Relaxed structures: Ca6Pt5Ag

Films of Ca6Pt5Ag with (010) faces were cut to different thicknesses. Each has the bulk's composition, and bare surfaces. Indices refer to the conventional cell of the ordered crystal (Cmmm). On the cubic axes of the simpler crystal in which Ag and Pt aren't told apart, (010) is of the type {110}. The in-plane lattice was held at the bulk's, and all atoms relaxed.

Ca6Pt5Ag (Cmmm), relaxed in PBEsol:
{"group": "Cmmm", "cell": {"a": 4.873, "b": 14.639, "c": 6.982}, "sites": [["Ag", "2c", 0, 0.5, 0.5], ["Ca", "4k", 0, 0, 0.2393], ["Ca", "8n", 0, 0.3287, 0.2457], ["Pt", "2b", 0, 0.5, 0], ["Pt", "4i", 0, 0.1654, 0], ["Pt", "4j", 0, 0.1611, 0.5]]}

The (010) surface of Ca6Pt5Ag (Cmmm), 7.3 Å film, relaxed in r2SCAN:
12
Lattice="7.0395 0 0 0 4.9241 0 0 0 18.0144" pbc="T T F"
Ca 1.716 0 6.423
Ca 5.323 0 6.423
Pt 0 2.462 6.654
Pt 3.52 2.462 6.814
Pt 0 0 9.007
Ag 3.52 0 9.007
Ca 1.667 2.462 9.007
Ca 5.373 2.462 9.007
Pt 3.52 2.462 11.2
Pt 0 2.462 11.36
Ca 1.716 0 11.591
Ca 5.323 0 11.591

The (010) surface of Ca6Pt5Ag (Cmmm), 7.3 Å film, relaxed in PBEsol:
12
Lattice="6.9817 0 0 0 4.8726 0 0 0 18.0144" pbc="T T F"
Ca 1.705 0 6.442
Ca 5.277 0 6.442
Pt 0 2.436 6.702
Pt 3.491 2.436 6.833
Pt 0 0 9.007
Ag 3.491 0 9.007
Ca 1.661 2.436 9.007
Ca 5.32 2.436 9.007
Pt 3.491 2.436 11.181
Pt 0 2.436 11.312
Ca 1.705 0 11.573
Ca 5.277 0 11.573

The (010) surface of Ca6Pt5Ag (Cmmm), 14.6 Å film, relaxed in r2SCAN:
24
Lattice="7.0395 0 0 0 4.9241 0 0 0 25.3339" pbc="T T F"
Ca 1.703 0 6.338
Ca 5.336 0 6.338
Pt 0 2.462 6.691
Pt 3.52 2.462 6.841
Pt 0 0 8.811
Ag 3.52 0 8.776
Ca 1.677 2.462 9.029
Ca 5.363 2.462 9.029
Ca 1.739 0 11.45
Ca 5.3 0 11.45
Pt 0 2.462 11.523
Pt 3.52 2.462 11.452
Pt 0 0 13.811
Pt 3.52 0 13.882
Ca 1.739 2.462 13.884
Ca 5.3 2.462 13.884
Ca 1.677 0 16.305
Ca 5.363 0 16.305
Pt 0 2.462 16.523
Ag 3.52 2.462 16.558
Pt 3.52 0 18.493
Pt 0 0 18.643
Ca 1.703 2.462 18.996
Ca 5.336 2.462 18.996

The (010) surface of Ca6Pt5Ag (Cmmm), 14.6 Å film, relaxed in PBEsol:
24
Lattice="6.9817 0 0 0 4.8726 0 0 0 25.3339" pbc="T T F"
Ca 1.692 0 6.382
Ca 5.289 0 6.382
Pt 0 2.436 6.785
Pt 3.491 2.436 6.904
Pt 0 0 8.815
Ag 3.491 0 8.786
Ca 1.671 2.436 9.085
Ca 5.311 2.436 9.085
Ca 1.726 0 11.445
Ca 5.256 0 11.445
Pt 3.491 2.436 11.5
Pt 0 2.436 11.555
Pt 0 0 13.779
Pt 3.491 0 13.834
Ca 1.726 2.436 13.889
Ca 5.256 2.436 13.889
Ca 1.671 0 16.249
Ca 5.311 0 16.249
Pt 0 2.436 16.519
Ag 3.491 2.436 16.548
Pt 3.491 0 18.43
Pt 0 0 18.548
Ca 1.692 2.436 18.952
Ca 5.289 2.436 18.952

The (010) surface of Ca6Pt5Ag (Cmmm), 22.0 Å film, relaxed in r2SCAN:
36
Lattice="7.0395 0 0 0 4.9241 0 0 0 32.6534" pbc="T T F"
Ca 1.704 0 6.316
Ca 5.335 0 6.316
Pt 0 2.462 6.642
Pt 3.52 2.462 6.799
Pt 0 0 8.805
Ag 3.52 0 8.771
Ca 1.677 2.462 8.978
Ca 5.363 2.462 8.978
Ca 1.737 0 11.439
Ca 5.302 0 11.439
Pt 0 2.462 11.44
Pt 3.52 2.462 11.381
Pt 0 0 13.85
Ca 1.729 2.462 13.806
Ca 5.31 2.462 13.806
Pt 3.52 0 13.94
Ca 1.679 0 16.327
Ca 5.361 0 16.327
Pt 0 2.462 16.327
Ag 3.52 2.462 16.327
Pt 3.52 0 18.713
Pt 0 0 18.803
Ca 1.729 2.462 18.847
Ca 5.31 2.462 18.847
Ca 1.737 0 21.215
Ca 5.302 0 21.215
Pt 0 2.462 21.213
Pt 3.52 2.462 21.273
Ca 1.677 2.462 23.675
Ca 5.363 2.462 23.675
Pt 0 0 23.848
Ag 3.52 0 23.883
Pt 3.52 2.462 25.854
Pt 0 2.462 26.011
Ca 1.704 0 26.337
Ca 5.335 0 26.337

The (010) surface of Ca6Pt5Ag (Cmmm), 22.0 Å film, relaxed in PBEsol:
36
Lattice="6.9817 0 0 0 4.8726 0 0 0 32.6534" pbc="T T F"
Ca 1.692 0 6.402
Ca 5.289 0 6.402
Pt 0 2.436 6.779
Pt 3.491 2.436 6.905
Ag 3.491 0 8.823
Pt 0 0 8.858
Ca 1.671 2.436 9.073
Ca 5.311 2.436 9.073
Ca 1.724 0 11.48
Ca 5.258 0 11.48
Pt 0 2.436 11.507
Pt 3.491 2.436 11.463
Ca 1.716 2.436 13.843
Ca 5.265 2.436 13.843
Pt 0 0 13.874
Pt 3.491 0 13.944
Ca 1.67 0 16.327
Ca 5.311 0 16.327
Pt 0 2.436 16.327
Ag 3.491 2.436 16.327
Pt 3.491 0 18.709
Pt 0 0 18.78
Ca 1.716 2.436 18.811
Ca 5.265 2.436 18.811
Pt 0 2.436 21.146
Ca 1.724 0 21.174
Ca 5.258 0 21.174
Pt 3.491 2.436 21.19
Ca 1.671 2.436 23.58
Ca 5.311 2.436 23.58
Pt 0 0 23.795
Ag 3.491 0 23.831
Pt 3.491 2.436 25.749
Pt 0 2.436 25.874
Ca 1.692 0 26.251
Ca 5.289 0 26.251
